Relaxed structures: WMo2ReSe8

One point defect at a time was put into WMo2ReSe8: Se vacancy (next to 1 Mo and 2 W); Re-on-Mo antisite (site 1 of 2). The perfect cell has 24 atoms. Its lattice was held, and the atoms relaxed.

A neutral Se vacancy (next to 1 Mo and 2 W) in WMo2ReSe8 (Pmm2), 24-atom cell, relaxed in PBE+D3(BJ) (VASP):
23
Lattice="0 -6.5116 0 5.6787 3.2558 0 0 0 12.7646" pbc="T T T"
Se 4.749 -1.626 1.596
Se 4.749 1.626 1.596
Se 1.893 -3.256 1.742
Se 1.882 0 1.76
Se 0.921 -4.909 4.737
Se 3.816 -3.256 4.74
Se 0.921 -1.603 4.737
Se 3.767 0 4.655
Mo 1.885 -3.256 6.4
W 4.699 -1.548 6.39
Mo 1.952 0 6.388
W 4.699 1.548 6.39
Se 0.935 -4.874 8.073
Se 3.783 -3.256 8.065
Se 0.935 -1.638 8.073
Se 1.894 -3.256 10.996
Se 1.898 0 10.98
Se 4.746 -1.619 11.148
Se 4.746 1.619 11.148
Mo 1.083 -4.892 12.751
Re 3.671 -3.256 12.751
Mo 1.083 -1.62 12.751
Re 3.647 0 12.762

A neutral Re-on-Mo antisite (site 1 of 2) in WMo2ReSe8 (Pmm2), 24-atom cell, relaxed in PBE+D3(BJ) (VASP):
{"group": "Amm2", "cell": {"a": 12.765, "b": 6.512, "c": 11.357}, "sites": [["Mo", "2b", 0.5, 0, 0.6686], ["Mo", "4d", 0, 0.2499, 0.0958], ["Re", "2a", 0, 0, 0.3185], ["Re", "2a", 0, 0, 0.8185], ["Re", "2b", 0.5, 0, 0.1693], ["Se", "4c", 0.1394, 0, 0.1648], ["Se", "4c", 0.1395, 0, 0.6647], ["Se", "4c", 0.3664, 0, 0.8341], ["Se", "4c", 0.3668, 0, 0.3338], ["Se", "8f", 0.1249, 0.2499, 0.4169], ["Se", "8f", 0.3681, 0.2485, 0.0844], ["W", "4e", 0.5, 0.2495, 0.9166]]}
